Computed properties of Na2SnBr3I3 (Fmm2)

This crystal was derived from Cs2SnCl3I3 (Fmm2; itself made from Cs2SnI6 by substitution) by replacing Cl by Br, then replacing Cs by Na.

PBE: plane-wave DFT (our DFT code), gave the structure
PBE0@PBE: hybrid DFT (GPAW), at the PBE geometry
PET-MAD-S 1.6: machine-learned potential, relaxed for itself

Computing times, on virtual CPUs of a shared Intel Xeon (Granite Rapids) server
Method | k-points | One run
PBE (our DFT code) | 4×4×4 | 2.4 min on 1 CPU
PBE0@PBE (GPAW) | 2×2×2 | not given
PET-MAD-S 1.6 | n/a | under 1 s on 1 CPU
One run is the wall time to compute the 9-atom cell from scratch, at fixed geometry with those k-points, plus any analysis of its bands, orbitals and charges, which differs between methods.

An atom moved by 1.6 Å as the cell relaxed, so its bonds may not be those that it was built with. A machine-learned potential finds that this structure, once disturbed, distorts and gains at least 21 meV per atom. Spin-orbit coupling is left out of the properties listed below, though the crystal holds I. The formation energy's elemental references include the Br2 molecule and the I2 molecule.

The crystal is orthorhombic (Fmm2). Its primitive cell in POSCAR format:
Na2SnBr3I3
1.0
0.2811 -8.7753 0
4.5288 -4.5071 5.4364
-4.2477 -4.2682 5.4364
Br Sn I Na
3 1 3 2
Direct
0.2676 0.8136 0.1864
0.8136 0.2676 0.7324
0.2402 0.2402 0.7598
0.0364 0.0364 0.9636
0.3076 0.7701 0.6924
0.7701 0.3076 0.2299
0.8151 0.8151 0.1849
0.6247 0.6247 0.8753
0.1247 0.1247 0.3753

Property | PBE | PBE0@PBE | PET-MAD-S 1.6
Band gap (eV) | 0.60 | 2.12 | n/a
Formation energy (eV/atom) | −0.957 | n/a | −1.112
Volume per atom (Å³) | 46.48 | n/a | 41.04
Harmonic-mean electron mass (m_e) | 0.458 | n/a | n/a

In PBE the gap is direct; the valence edge is mainly I p; the conduction edge is mainly I p, Sn s and Br p.

At 0 K, PET-MAD-S 1.6 finds it unstable, with imaginary vibration at the zone centre (down to 27i cm⁻¹).